Crystal record: RbSnInCl6 (P312)

The starting structure is a calculated one from the Alexandria database (agm005088992).

The geometry is from r2SCAN (our DFT code, 500 eV cutoff) under symmetry constraints. Values from the hybrid HSE06 (our DFT code), PBEsol (our DFT code) and the machine-learned potential PET-OMAD-S follow a separate relaxation.

Computing times, on virtual CPUs of a shared AMD EPYC server
Method | k-points | One run
r2SCAN (our DFT code) | 5×5×4 | 59 s on 1 CPU
r2SCAN (GPAW) | 5×5×4 | not given
PBEsol (our DFT code) | 5×5×4 | 29 s on 1 CPU
r2SCAN+D3(BJ)+SOC (our DFT code) | 5×5×4 | 44 s on 2 CPUs
MS1 (VASP) | 5×5×4 | not given
HSE06 (our DFT code) | 5×5×4 | 60 s on 4 CPUs
HISS (our DFT code) | 3×3×2 | 60 s on 1 CPU
PET-OMAD-S | n/a | under 1 s on 1 CPU
One run is the wall time to compute the 9-atom cell from scratch, at fixed geometry with those k-points, plus any analysis of its bands, orbitals and charges, which differs between methods.

The crystal is trigonal (P312). Its primitive cell in fractional coordinates:
a, b, c = 7.087, 7.087, 7.015 Å; α, β, γ = 90°, 90°, 120°
Cl 0.0335 0.3848 0.2891
Cl 0.6152 0.6486 0.2891
Cl 0.3514 0.9665 0.2891
Cl 0.6152 0.9665 0.7109
Cl 0.3514 0.3848 0.7109
Cl 0.0335 0.6486 0.7109
Rb 0 0 0
In 0.3333 0.6667 0.5
Sn 0.6667 0.3333 0.5

Rb has 6 Cl at 3.31 Å; In has 6 Cl at 2.54 Å; Sn has 6 Cl at 2.85 Å.

At 0 K, PBEsol finds it unstable, with imaginary vibration at the zone centre (down to 28i cm⁻¹).

Property | r2SCAN | HSE06 | PBEsol | PET-OMAD-S
Band gap (eV) | 3.13 | 3.83 | 2.63 | n/a
Formation energy (eV/atom) | −1.510 | −1.386 | −1.344 | −1.320
Volume per atom (Å³) | 33.90 | 34.69 | 33.30 | 33.17
Bulk modulus (GPa) | n/a | n/a | 13 | 13
Harmonic-mean electron mass (m_e) | 1.159 | n/a | 1.133 | n/a
Shear modulus (GPa) | n/a | n/a | 4 | 4
Debye temperature from elasticity (K) | n/a | n/a | 117 | 115
Highest TO phonon at Γ (cm⁻¹) | n/a | n/a | 256 | 254

In r2SCAN the gap is indirect; the valence edge is mainly Cl p and Sn s; the conduction edge is mainly In s and Cl p.